Relaxed structures: Zn4SeTe3

In Zn4SeTe3, one Se atom in 4 was replaced by P or As. All runs used one cell of 32 atoms, in which the atoms and the lattice relaxed.

Zn4SeTe3 (P-43m), relaxed in HSE06 (our DFT code):
{"group": "P-43m", "cell": {"a": 6.037}, "sites": [["Se", "1a", 0, 0, 0], ["Te", "3c", 0, 0.5, 0.5], ["Zn", "4e", 0.2408, 0.2408, 0.7592]]}

Zn4SeTe3 (P-43m), relaxed in WC (SIESTA):
{"group": "P-43m", "cell": {"a": 5.959}, "sites": [["Se", "1a", 0, 0, 0], ["Te", "3c", 0, 0.5, 0.5], ["Zn", "4e", 0.2402, 0.2402, 0.7598]]}

P substituting for Se in Zn4SeTe3 (P-43m), 1 in 4, relaxed in r2SCAN (our DFT code):
{"group": "I-43m", "cell": {"a": 11.964}, "sites": [["P", "2a", 0, 0, 0], ["Se", "6b", 0, 0, 0.5], ["Te", "24g", 0.0018, 0.2491, 0.2491], ["Zn", "8c", 0.1121, 0.1121, 0.1121], ["Zn", "24g", 0.1204, 0.1204, 0.6213]]}

P substituting for Se in Zn4SeTe3 (P-43m), 1 in 4, relaxed in PBEsol (our DFT code):
{"group": "I-43m", "cell": {"a": 11.873}, "sites": [["P", "2a", 0, 0, 0], ["Se", "6b", 0, 0, 0.5], ["Te", "24g", 0.0019, 0.249, 0.249], ["Zn", "8c", 0.1124, 0.1124, 0.1124], ["Zn", "24g", 0.1204, 0.1204, 0.6213]]}

P substituting for Se in Zn4SeTe3 (P-43m), 1 in 4, relaxed in r2SCAN+D3(BJ) (our DFT code):
{"group": "I-43m", "cell": {"a": 11.891}, "sites": [["P", "2a", 0, 0, 0], ["Se", "6b", 0, 0, 0.5], ["Te", "24g", 0.0019, 0.2491, 0.2491], ["Zn", "8c", 0.1123, 0.1123, 0.1123], ["Zn", "24g", 0.1203, 0.1203, 0.6213]]}

P substituting for Se in Zn4SeTe3 (P-43m), 1 in 4, relaxed in HSE06 (our DFT code):
{"group": "I-43m", "cell": {"a": 12.032}, "sites": [["P", "2a", 0, 0, 0], ["Se", "6b", 0, 0, 0.5], ["Te", "24g", 0.0017, 0.2491, 0.2491], ["Zn", "8c", 0.1124, 0.1124, 0.1124], ["Zn", "24g", 0.1204, 0.1204, 0.6213]]}

P substituting for Se in Zn4SeTe3 (P-43m), 1 in 4, relaxed in WC (SIESTA):
{"group": "I-43m", "cell": {"a": 11.872}, "sites": [["P", "2a", 0, 0, 0], ["Se", "6b", 0, 0, 0.5], ["Te", "24g", 0.0024, 0.2492, 0.2492], ["Zn", "8c", 0.1119, 0.1119, 0.1119], ["Zn", "24g", 0.1199, 0.1199, 0.6216]]}

As substituting for Se in Zn4SeTe3 (P-43m), 1 in 4, relaxed in r2SCAN (our DFT code):
{"group": "I-43m", "cell": {"a": 11.992}, "sites": [["As", "2a", 0, 0, 0], ["Se", "6b", 0, 0, 0.5], ["Te", "24g", 0.0013, 0.25, 0.25], ["Zn", "8c", 0.116, 0.116, 0.116], ["Zn", "24g", 0.12, 0.12, 0.6212]]}

As substituting for Se in Zn4SeTe3 (P-43m), 1 in 4, relaxed in PBEsol (our DFT code):
{"group": "I-43m", "cell": {"a": 11.903}, "sites": [["As", "2a", 0, 0, 0], ["Se", "6b", 0, 0, 0.5], ["Te", "24g", 0.0014, 0.25, 0.25], ["Zn", "8c", 0.1164, 0.1164, 0.1164], ["Zn", "24g", 0.12, 0.12, 0.6211]]}

As substituting for Se in Zn4SeTe3 (P-43m), 1 in 4, relaxed in r2SCAN+D3(BJ) (our DFT code):
{"group": "I-43m", "cell": {"a": 11.919}, "sites": [["As", "2a", 0, 0, 0], ["Se", "6b", 0, 0, 0.5], ["Te", "24g", 0.0014, 0.25, 0.25], ["Zn", "8c", 0.1161, 0.1161, 0.1161], ["Zn", "24g", 0.12, 0.12, 0.6212]]}

As substituting for Se in Zn4SeTe3 (P-43m), 1 in 4, relaxed in HSE06 (our DFT code):
{"group": "I-43m", "cell": {"a": 12.061}, "sites": [["As", "2a", 0, 0, 0], ["Se", "6b", 0, 0, 0.5], ["Te", "24g", 0.0011, 0.2501, 0.2501], ["Zn", "8c", 0.1163, 0.1163, 0.1163], ["Zn", "24g", 0.12, 0.12, 0.6212]]}

As substituting for Se in Zn4SeTe3 (P-43m), 1 in 4, relaxed in WC (SIESTA):
{"group": "I-43m", "cell": {"a": 11.904}, "sites": [["As", "2a", 0, 0, 0], ["Se", "6b", 0, 0, 0.5], ["Te", "24g", 0.0017, 0.2502, 0.2502], ["Zn", "8c", 0.1161, 0.1161, 0.1161], ["Zn", "24g", 0.1195, 0.1195, 0.6214]]}
